Computed properties of AlMoPt2 (Pm)

AlMoPt2 was modelled from WMoPt2 (Pm; itself made from MoPt by substitution) by replacing W by Al.

VASP relaxed the cell in r2SCAN, with PBE PAW potentials (Al, Mo_sv, Pt), a 450 eV cutoff, Gaussian smearing of 0.1 eV. A copy was also relaxed with the machine-learned potential PET-OMAD-S.

Computing times, on virtual CPUs of a shared server
Method | k-points | One run
r2SCAN (VASP) | 8×9×8 | 2.7 min on 6 CPUs
LAK (VASP) | 8×9×8 | 8.1 min on 2 CPUs
PET-OMAD-S | n/a | under 1 s on 1 CPU
One run is the wall time to compute the 8-atom cell from scratch, at fixed geometry with those k-points, plus any analysis of its bands, orbitals and charges, which differs between methods.

The density of states is a broadened average over interpolated bands, and can be 20% or more from the value at the Fermi level itself.

The crystal is monoclinic (Pm). Its primitive cell in POSCAR format:
AlMoPt2
1.0
5.5911 0 0.0747
0 -4.4038 0
-2.8277 0 -4.9281
Mo Al Pt
2 2 4
Direct
0.6718 0.5 0.3308
0.8066 0 0.6392
0.3281 0 0.6758
0.3041 0 0.1572
0.8423 0 0.1653
0.1919 0.5 0.3497
0.6761 0.5 0.8356
0.1792 0.5 0.8461

Property | Method and value
Formation energy (eV/atom) | r2SCAN gives −0.456, PET-OMAD-S gives −0.445
Volume per atom (Å³) | r2SCAN gives 15.05, PET-OMAD-S gives 14.80
Bulk modulus (GPa) | PET-OMAD-S gives 230
Density of states at E_F (states/eV per atom) | r2SCAN gives 0.60

It has no band gap in r2SCAN, and the states at the Fermi level are mainly Mo d and Pt d.

At 0 K, PET-OMAD-S finds no imaginary vibration in a supercell of 64 atoms.